Crystal record: Tl3Bi3Te5Se (Cm)

This crystal was derived from InBiTe2 (R3m) by replacing 16.7% of the Te by Se in an ordered pattern, then replacing In by Tl.

How was it computed?
Structure relaxed by r2SCAN in our DFT code. Relaxed separately: the hybrid HSE06 (our DFT code) and PBEsol (our DFT code).

Computing times, on virtual CPUs of a shared AMD EPYC server
Method | k-points | One run
r2SCAN (our DFT code) | 6×6×4 | 3 min on 2 CPUs
PBEsol (our DFT code) | 6×6×4 | 2.5 min on 2 CPUs
MVS (VASP) | 6×6×4 | not given
r2SCAN+SOC (our DFT code) | 6×6×4 | 4 min on 8 CPUs
HSE06 (our DFT code) | 6×6×4 | 1.7 min on 16 CPUs
HISS (our DFT code) | 2×2×2 | 73 s on 2 CPUs
One run is the wall time to compute the 12-atom cell from scratch, at fixed geometry with those k-points, plus any analysis of its bands, orbitals and charges, which differs between methods. Semilocal runs correct the energies, forces and stresses of HISS (our DFT code) for a coarse k-mesh, and a single run's time leaves them out.

Spin-orbit coupling is left out of the properties listed below, though the crystal holds Bi, Te and Tl.

Where are the atoms?
data_Tl3Bi3Te5Se
_symmetry_space_group_name_H-M 'Cm'
_symmetry_Int_Tables_number 8
_cell_length_a 7.7
_cell_length_b 13.33
_cell_length_c 8.63
_cell_angle_alpha 90
_cell_angle_beta 107.39
_cell_angle_gamma 90
loop_
_atom_site_label
_atom_site_fract_x
_atom_site_fract_y
_atom_site_fract_z
Tl1 0.4947 0.3392 0.5025
Tl2 0.5133 0 0.5095
Se1 0.7336 0 0.1969
Te1 0.2411 0.1662 0.2229
Te2 0.4238 0.1686 0.7779
Te3 0.9328 0 0.7855
Bi1 0.3299 0.3369 0.0045
Bi2 0.3457 0 0.0054

What does the calculation predict?
Property | r2SCAN | HSE06 | PBEsol
Band gap (eV) | 0.79 | 0.90 | 0.32
Formation energy (eV/atom) | −0.357 | −0.341 | −0.274
Volume per atom (Å³) | 35.22 | 35.06 | 33.40
Bulk modulus (GPa) | 30 | n/a | 34
Harmonic-mean electron mass (m_e) | 0.130 | 0.126 | n/a
Harmonic-mean hole mass (m_e) | 0.21 | 0.22 | n/a

In r2SCAN the gap is direct. r2SCAN+SOC in our DFT code disagrees on the band gap, giving 0.06 eV.

What is known of its stability?
At 0 K, PBEsol finds no imaginary vibration at the zone centre.